Relaxed structures: Zr3NiO

Biaxial strain was applied to Zr3NiO in the (010) plane. Positive strain is tensile. The atoms and the rest of the lattice relaxed, so that the only stress is the imposed one.

Zr3NiO (Cmcm), +0.75% biaxial strain in the (010) plane, relaxed in r2SCAN (VASP):
{"group": "Cmcm", "cell": {"a": 3.36, "b": 10.879, "c": 8.855}, "sites": [["Ni", "4c", 0, 0.2439, 0.25], ["O", "4a", 0, 0, 0], ["Zr", "4c", 0, 0.0663, 0.75], ["Zr", "8f", 0, 0.3652, 0.5598]]}

Zr3NiO (Cmcm), +0.75% biaxial strain in the (010) plane, relaxed in PBEsol (VASP):
{"group": "Cmcm", "cell": {"a": 3.339, "b": 10.749, "c": 8.788}, "sites": [["Ni", "4c", 0, 0.2442, 0.25], ["O", "4a", 0, 0, 0], ["Zr", "4c", 0, 0.0655, 0.75], ["Zr", "8f", 0, 0.3654, 0.559]]}

Zr3NiO (Cmcm), +1.5% biaxial strain in the (010) plane, relaxed in r2SCAN (VASP):
{"group": "Cmcm", "cell": {"a": 3.385, "b": 10.816, "c": 8.921}, "sites": [["Ni", "4c", 0, 0.2432, 0.25], ["O", "4a", 0, 0, 0], ["Zr", "4c", 0, 0.0669, 0.75], ["Zr", "8f", 0, 0.3654, 0.5599]]}

Zr3NiO (Cmcm), +1.5% biaxial strain in the (010) plane, relaxed in PBEsol (VASP):
{"group": "Cmcm", "cell": {"a": 3.363, "b": 10.679, "c": 8.853}, "sites": [["Ni", "4c", 0, 0.2433, 0.25], ["O", "4a", 0, 0, 0], ["Zr", "4c", 0, 0.0659, 0.75], ["Zr", "8f", 0, 0.3656, 0.559]]}

Zr3NiO (Cmcm), +2.25% biaxial strain in the (010) plane, relaxed in r2SCAN (VASP):
{"group": "Cmcm", "cell": {"a": 3.41, "b": 10.753, "c": 8.987}, "sites": [["Ni", "4c", 0, 0.2425, 0.25], ["O", "4a", 0, 0, 0], ["Zr", "4c", 0, 0.0674, 0.75], ["Zr", "8f", 0, 0.3657, 0.56]]}

Zr3NiO (Cmcm), +2.25% biaxial strain in the (010) plane, relaxed in PBEsol (VASP):
{"group": "Cmcm", "cell": {"a": 3.388, "b": 10.612, "c": 8.919}, "sites": [["Ni", "4c", 0, 0.2426, 0.25], ["O", "4a", 0, 0, 0], ["Zr", "4c", 0, 0.0664, 0.75], ["Zr", "8f", 0, 0.3658, 0.559]]}

Zr3NiO (Cmcm), +2.25% biaxial strain in the (010) plane, other dimensions held, relaxed in r2SCAN (VASP):
{"group": "Cmcm", "cell": {"a": 3.41, "b": 10.947, "c": 8.987}, "sites": [["Ni", "4c", 0, 0.2429, 0.25], ["O", "4a", 0, 0, 0], ["Zr", "4c", 0, 0.0674, 0.75], ["Zr", "8f", 0, 0.3659, 0.5602]]}

Zr3NiO (Cmcm), +2.25% biaxial strain in the (010) plane, other dimensions held, relaxed in PBEsol (VASP):
{"group": "Cmcm", "cell": {"a": 3.388, "b": 10.814, "c": 8.919}, "sites": [["Ni", "4c", 0, 0.243, 0.25], ["O", "4a", 0, 0, 0], ["Zr", "4c", 0, 0.0664, 0.75], ["Zr", "8f", 0, 0.3662, 0.5591]]}
